Relaxed structures: WMo

In WMo at 6 GPa, every W atom was replaced by Ti or Ta. Each began in the structure of WMo, and the atoms and the lattice relaxed at 6 GPa within its symmetry.

TiMo (R-3m), at 6 GPa, relaxed in PBEsol (VASP):
{"group": "R-3m", "cell": {"a": 2.965, "c": 11.968}, "sites": [["Mo", "3b", 0, 0, 0.5], ["Ti", "3a", 0, 0, 0]]}

TaMo (R-3m), at 6 GPa, relaxed in PBEsol (VASP):
{"group": "R-3m", "cell": {"a": 3.036, "c": 12.363}, "sites": [["Mo", "3b", 0, 0, 0.5], ["Ta", "3a", 0, 0, 0]]}
